Relaxed structures: Sb2Se2Te

In a sheet of Sb2Se2Te, every Sb atom was replaced by Sc, V or Ga. Each began in the structure of Sb2Se2Te, and the atoms and the in-plane lattice relaxed within its symmetry.

A sheet of Sc2Se2Te, relaxed in PBEsol (VASP):
5
Lattice="3.8833 0 0 -1.9416 3.363 0 0 0 19.8933" pbc="T T F"
Te 0 0 6.718
Sc 0 2.242 8.388
Se 1.942 1.121 10.08
Sc 0 0 11.822
Se 0 2.242 13.136

A sheet of V2Se2Te, spin-polarized, unstable to distortion according to a learned potential, relaxed in PBEsol (VASP):
5
Lattice="3.4277 0 0 -1.7139 2.9685 0 0 0 19.6445" pbc="T T F"
Te 0 0 6.544
V 0 1.979 8.331
Se 1.714 0.99 9.88
V 0 0 11.658
Se 0 1.979 13.095

A sheet of Ga2Se2Te, unstable to distortion according to a learned potential, relaxed in PBEsol (VASP):
5
Lattice="3.7199 0 0 -1.8599 3.2215 0 0 0 19.5971" pbc="T T F"
Te 0 0 6.578
Ga 0 2.148 8.301
Se 1.86 1.074 9.864
Ga 0 0 11.709
Se 0 2.148 12.934

A sheet of Ga2Se2Te, held on the lattice of Sb2Se2Te, relaxed in PBEsol (VASP):
5
Lattice="4.0771 0 0 -2.0385 3.5309 0 0 0 19.9439" pbc="T T F"
Te 0 0 7.056
Ga 0 2.354 8.408
Se 2.039 1.177 10.115
Ga 0 0 11.798
Se 0 2.354 12.887
